MnPt5Ni4 (P4/mmm)

This crystal was modelled from FePt5Ni4 (P4/mmm) by replacing Fe by Mn.

Structure relaxed by PBEsol in the program VASP. Also run on that structure: r2SCAN (VASP) and TM (VASP). Relaxed separately: the machine-learned potential MACE-MPA-0.

Computing times, on virtual CPUs of a shared AMD EPYC server
Method | k-points | One run
PBEsol (VASP) | 12×12×2 | not given
r2SCAN (VASP) | 12×12×2 | not given
TM (VASP) | 12×12×2 | not given
MACE-MPA-0 | n/a | under 1 s on 1 CPU
PBEsol+DMFT (w2dynamics) | 14×14×2 | 13 min on 16 CPUs
One run is the wall time to compute the 10-atom cell from scratch, at fixed geometry with those k-points, plus any analysis of its bands, orbitals and charges, which differs between methods. DMFT's k-points and times are for primitive cells, which can have fewer atoms, and one run covers its bands and all the iterations of its loop.

The formation energy's elemental references include antiferromagnetic fcc Mn. Optical values are for the mean permittivity over polarisations, from direct transitions, broadened by 0.1 eV or more, and lack excitons, local fields and phonons. They have a k-mesh of their own (16×16×4), which can leave them a few per cent off. Free electrons have Gaussian fillings of 0.2 eV here, and an assumed damping of 0.1 eV. In tests on known metals, the reflectance of orange or red light was typically 5 points off, but up to 30 in coloured ones such as copper and gold. In tests on known crystals, the index and extinction at 193 nm were typically 0.1 off, and at times 0.6. TM is Tao and Mo's meta-GGA, which comes from an expansion of the density matrix. The density of states is a broadened average over interpolated bands, and can be 20% or more from the value at the Fermi level itself. The spins were started parallel, and another order may lie lower.

The crystal is tetragonal (P4/mmm). Its primitive cell in fractional coordinates:
a, b, c = 2.696, 2.696, 17.964 Å; α, β, γ = 90°, 90°, 90°
Mn 0 0 0
Ni 0 0 0.2045
Ni 0 0 0.7955
Ni 0 0 0.4011
Ni 0 0 0.5989
Pt 0.5 0.5 0.5
Pt 0.5 0.5 0.1035
Pt 0.5 0.5 0.8965
Pt 0.5 0.5 0.3028
Pt 0.5 0.5 0.6972

Property | Method and value
Formation energy (eV/atom) | PBEsol gives −0.116, MACE-MPA-0 gives −0.149
Spin moment per atom (μB) | PBEsol gives 0.73, r2SCAN gives 0.92, TM gives 0.85
Volume per atom (Å³) | PBEsol gives 13.06, MACE-MPA-0 gives 13.69
Reflectance at 589 nm (%) | PBEsol gives 71.4
Refractive index at 589 nm | PBEsol gives 2.31
Extinction coefficient at 193 nm | PBEsol gives 1.69
Bulk modulus (GPa) | MACE-MPA-0 gives 206
Density of states at E_F (states/eV per atom) | PBEsol gives 1.54, r2SCAN gives 0.91, TM gives 1.13

It has no band gap in PBEsol, and the states at the Fermi level are mainly Ni d and Pt d. Dynamical mean-field theory (PBEsol+DMFT in w2dynamics; U = 6 eV and J = 0.76 eV on Mn d; U = 8.5 eV and J = 0.93 eV on Ni d) describes the paramagnet at 600 K. Such results depend on U and J. The paramagnet is a metal whose carriers scatter off the localised d electrons of Mn, so no mass enhancement is given. It has unscreened d moments of up to 3.7 μB.

At 0 K, MACE-MPA-0 finds no imaginary vibration in a supercell of 40 atoms.